Relaxed structures: Ba2HfZrSe6

In Ba2HfZrSe6, every Se atom was replaced by S or Te. Each began in the structure of Ba2HfZrSe6, and the atoms and the lattice relaxed within its symmetry.

Ba2HfZrSe6 (P-3m1), unstable to distortion according to a learned potential, relaxed in PBE (GPAW):
{"group": "P-3m1", "cell": {"a": 7.228, "c": 6.41}, "sites": [["Ba", "2d", "1/3", "2/3", 0.7351], ["Hf", "1b", 0, 0, 0.5], ["Se", "6i", 0.1722, 0.3445, 0.2522], ["Zr", "1a", 0, 0, 0]]}

Ba2HfZrS6 (P-3m1), held on the lattice of Ba2HfZrSe6, relaxed in PBE (GPAW):
{"group": "P-3m1", "cell": {"a": 7.23, "c": 6.411}, "sites": [["Ba", "2d", "1/3", "2/3", 0.6725], ["Hf", "1b", 0, 0, 0.5], ["S", "6i", 0.1617, 0.3233, 0.2546], ["Zr", "1a", 0, 0, 0]]}
